Relaxed structures: NaLiNb2O6

In NaLiNb2O6, every Nb atom was replaced by Ta or Bi. Each began in the structure of NaLiNb2O6, and the atoms and the lattice relaxed within its symmetry.

NaLiBi2O6 (R3), relaxed in PBE (VASP):
{"group": "R3", "cell": {"a": 5.596, "c": 14.503}, "sites": [["Bi", "3a", 0, 0, 0.4981], ["Bi", "3a", 0, 0, 0.9949], ["Li", "3a", 0, 0, 0.2901], ["Na", "3a", 0, 0, 0.7737], ["O", "9b", 0.0364, 0.684, 0.5669], ["O", "9b", 0.0677, 0.3637, 0.062]]}

NaLiBi2O6 (R3), held on the lattice of NaLiNb2O6, relaxed in PBE (VASP):
{"group": "R3", "cell": {"a": 5.393, "c": 14.005}, "sites": [["Bi", "3a", 0, 0, 0.0035], ["Bi", "3a", 0, 0, 0.5001], ["Li", "3a", 0, 0, 0.7109], ["Na", "3a", 0, 0, 0.2219], ["O", "9b", 0.023, 0.298, 0.6057], ["O", "9b", 0.0239, 0.6678, 0.7677]]}
